Crystal record: Zn4SeTe3 (I-42m)

Zn4SeTe3 was built from Hg4STe3 (I-42m; itself made from HgTe by substitution) by replacing S by Se, then replacing Hg by Zn.

How was it computed?
We optimised the atoms and lattice with plane-wave r2SCAN in VASP, keeping the symmetry. We then ran the hybrid HSE06 (VASP) on the result. For comparison we relaxed it with PBEsol (GPAW).

Computing times, on virtual CPUs of a shared server
Method | k-points | One run
r2SCAN (VASP) | 6×6×6 | not given
r2SCAN (GPAW) | 6×6×6 | 6.4 min on 8 CPUs
PBEsol (GPAW) | 6×6×6 | 5.5 min on 4 CPUs
SCAN (VASP) | 6×6×6 | not given
HSE06 (VASP) | 3×3×3 | not given
One run is the wall time to compute the 8-atom cell from scratch, at fixed geometry with those k-points, plus any analysis of its bands, orbitals and charges, which differs between methods.

Spin-orbit coupling is left out of the properties listed below, though the crystal holds Te.

Where are the atoms?
data_Zn4SeTe3
_symmetry_space_group_name_H-M 'I-42m'
_symmetry_Int_Tables_number 121
_cell_length_a 6.002
_cell_length_b 6.002
_cell_length_c 11.987
_cell_angle_alpha 90
_cell_angle_beta 90
_cell_angle_gamma 90
loop_
_atom_site_label
_atom_site_fract_x
_atom_site_fract_y
_atom_site_fract_z
Se1 0 0 0.5
Te1 0 0 0
Te2 0 0.5 0.25
Zn1 0.2378 0.2378 0.3795

Zn has 1 Se at 2.48 and 3 Te at 2.63 to 2.65 Å.

What does the calculation predict?
Band gap (eV): r2SCAN gives 1.70, HSE06 gives 2.10, PBEsol gives 1.16
Formation energy (eV/atom): r2SCAN gives −0.626, PBEsol gives −0.459
Volume per atom (Å³): r2SCAN gives 26.99, PBEsol gives 26.35
Harmonic-mean electron mass (m_e): r2SCAN gives 0.117, PBEsol gives 0.087
Harmonic-mean hole mass (m_e): r2SCAN gives 0.24, PBEsol gives 0.19

In r2SCAN the gap is direct; the valence edge is mainly Te p; the conduction edge is mainly Zn s and Te s.

What is known of its stability?
At 0 K, the machine-learned potential PET-MAD-S 1.6 finds no imaginary vibration in a supercell of 64 atoms.